Relaxed structures: ZrSnSe4

Biaxial strain was applied to a sheet of ZrSnSe4 in its plane. Positive strain is tensile. Only the atoms relaxed in the strained cells.

A sheet of ZrSnSe4, relaxed in revPBE (GPAW):
6
Lattice="3.8086 0 0 0 6.8296 0 0 0 16.1114" pbc="T T F"
Se 1.904 1.089 6.454
Se 0 4.581 6.465
Zr 0 0 8.056
Sn 1.904 3.415 8.056
Se 0 2.248 9.646
Se 1.904 5.74 9.658

A sheet of ZrSnSe4, relaxed in SCAN (GPAW):
6
Lattice="3.8023 0 0 0 6.6875 0 0 0 16.1114" pbc="T T F"
Se 1.901 1.058 6.481
Se 0 4.43 6.494
Zr 0 0 8.056
Sn 1.901 3.344 8.056
Se 0 2.257 9.618
Se 1.901 5.63 9.631

A sheet of ZrSnSe4, relaxed in PBEsol (CP2K):
6
Lattice="3.7628 0 0 0 6.7131 0 0 0 16.1114" pbc="T T F"
Se 1.881 1.056 6.435
Se 0 4.517 6.442
Zr 0 0 8.056
Sn 1.881 3.357 8.056
Se 0 2.196 9.67
Se 1.881 5.657 9.676

A sheet of ZrSnSe4, -1.5% biaxial strain in its plane, relaxed in r2SCAN (VASP):
6
Lattice="3.7576 0 0 0 6.6038 0 0 0 16.1114" pbc="T T F"
Se 1.879 1.053 6.455
Se 0 4.379 6.468
Zr 0 0 8.056
Sn 1.879 3.302 8.056
Se 0 2.224 9.644
Se 1.879 5.551 9.656

A sheet of ZrSnSe4, -1.5% biaxial strain in its plane, relaxed in PBE (VASP):
6
Lattice="3.7272 0 0 0 6.6804 0 0 0 16.1114" pbc="T T F"
Se 1.864 1.069 6.428
Se 0 4.482 6.44
Zr 0 0 8.056
Sn 1.864 3.34 8.056
Se 0 2.198 9.672
Se 1.864 5.611 9.684

A sheet of ZrSnSe4, -1.5% biaxial strain in its plane, relaxed in revPBE (GPAW):
6
Lattice="3.7513 0 0 0 6.7271 0 0 0 16.1114" pbc="T T F"
Se 1.876 1.076 6.43
Se 0 4.513 6.442
Zr 0 0 8.056
Sn 1.876 3.364 8.056
Se 0 2.215 9.669
Se 1.876 5.651 9.682

A sheet of ZrSnSe4, -1.5% biaxial strain in its plane, relaxed in SCAN (GPAW):
6
Lattice="3.7454 0 0 0 6.5872 0 0 0 16.1114" pbc="T T F"
Se 1.873 1.047 6.453
Se 0 4.373 6.469
Zr 0 0 8.056
Sn 1.873 3.294 8.056
Se 0 2.214 9.642
Se 1.873 5.54 9.658

A sheet of ZrSnSe4, -1.5% biaxial strain in its plane, relaxed in PBEsol (CP2K):
6
Lattice="3.7061 0 0 0 6.6129 0 0 0 16.1114" pbc="T T F"
Se 1.853 1.044 6.412
Se 0 4.451 6.418
Zr 0 0 8.056
Sn 1.853 3.306 8.056
Se 0 2.162 9.693
Se 1.853 5.569 9.699

A sheet of ZrSnSe4, -0.75% biaxial strain in its plane, relaxed in r2SCAN (VASP):
6
Lattice="3.7862 0 0 0 6.654 0 0 0 16.1114" pbc="T T F"
Se 1.893 1.059 6.469
Se 0 4.407 6.48
Zr 0 0 8.056
Sn 1.893 3.327 8.056
Se 0 2.247 9.631
Se 1.893 5.595 9.642

A sheet of ZrSnSe4, -0.75% biaxial strain in its plane, relaxed in PBE (VASP):
6
Lattice="3.7556 0 0 0 6.7313 0 0 0 16.1114" pbc="T T F"
Se 1.878 1.076 6.44
Se 0 4.516 6.452
Zr 0 0 8.056
Sn 1.878 3.366 8.056
Se 0 2.215 9.66
Se 1.878 5.655 9.671

A sheet of ZrSnSe4, -0.75% biaxial strain in its plane, relaxed in revPBE (GPAW):
6
Lattice="3.7798 0 0 0 6.7784 0 0 0 16.1114" pbc="T T F"
Se 1.89 1.083 6.442
Se 0 4.547 6.454
Zr 0 0 8.056
Sn 1.89 3.389 8.056
Se 0 2.231 9.658
Se 1.89 5.696 9.67

A sheet of ZrSnSe4, -0.75% biaxial strain in its plane, relaxed in PBEsol (CP2K):
6
Lattice="3.7344 0 0 0 6.6632 0 0 0 16.1114" pbc="T T F"
Se 1.867 1.05 6.424
Se 0 4.484 6.43
Zr 0 0 8.056
Sn 1.867 3.332 8.056
Se 0 2.179 9.681
Se 1.867 5.614 9.688

A sheet of ZrSnSe4, +0.75% biaxial strain in its plane, relaxed in r2SCAN (VASP):
6
Lattice="3.8434 0 0 0 6.7546 0 0 0 16.1114" pbc="T T F"
Se 1.922 1.075 6.496
Se 0 4.474 6.503
Zr 0 0 8.056
Sn 1.922 3.377 8.056
Se 0 2.281 9.608
Se 1.922 5.679 9.615

A sheet of ZrSnSe4, +0.75% biaxial strain in its plane, relaxed in PBE (VASP):
6
Lattice="3.8123 0 0 0 6.833 0 0 0 16.1114" pbc="T T F"
Se 1.906 1.089 6.465
Se 0 4.584 6.475
Zr 0 0 8.056
Sn 1.906 3.416 8.056
Se 0 2.249 9.636
Se 1.906 5.744 9.647

A sheet of ZrSnSe4, +0.75% biaxial strain in its plane, relaxed in revPBE (GPAW):
6
Lattice="3.837 0 0 0 6.8808 0 0 0 16.1114" pbc="T T F"
Se 1.918 1.096 6.466
Se 0 4.616 6.476
Zr 0 0 8.056
Sn 1.918 3.44 8.056
Se 0 2.265 9.635
Se 1.918 5.785 9.645

A sheet of ZrSnSe4, +0.75% biaxial strain in its plane, relaxed in PBEsol (CP2K):
6
Lattice="3.7908 0 0 0 6.7639 0 0 0 16.1114" pbc="T T F"
Se 1.895 1.062 6.447
Se 0 4.552 6.453
Zr 0 0 8.056
Sn 1.895 3.382 8.056
Se 0 2.212 9.658
Se 1.895 5.701 9.664

A sheet of ZrSnSe4, +1.5% biaxial strain in its plane, relaxed in r2SCAN (VASP):
6
Lattice="3.872 0 0 0 6.8049 0 0 0 16.1114" pbc="T T F"
Se 1.936 1.083 6.51
Se 0 4.508 6.514
Zr 0 0 8.056
Sn 1.936 3.402 8.056
Se 0 2.297 9.597
Se 1.936 5.721 9.601

A sheet of ZrSnSe4, +1.5% biaxial strain in its plane, relaxed in revPBE (GPAW):
6
Lattice="3.8655 0 0 0 6.932 0 0 0 16.1114" pbc="T T F"
Se 1.933 1.102 6.479
Se 0 4.65 6.488
Zr 0 0 8.056
Sn 1.933 3.466 8.056
Se 0 2.282 9.624
Se 1.933 5.83 9.632

A sheet of ZrSnSe4, +1.5% biaxial strain in its plane, relaxed in PBEsol (CP2K):
6
Lattice="3.819 0 0 0 6.8143 0 0 0 16.1114" pbc="T T F"
Se 1.91 1.069 6.459
Se 0 4.586 6.465
Zr 0 0 8.056
Sn 1.91 3.407 8.056
Se 0 2.228 9.646
Se 1.91 5.746 9.652
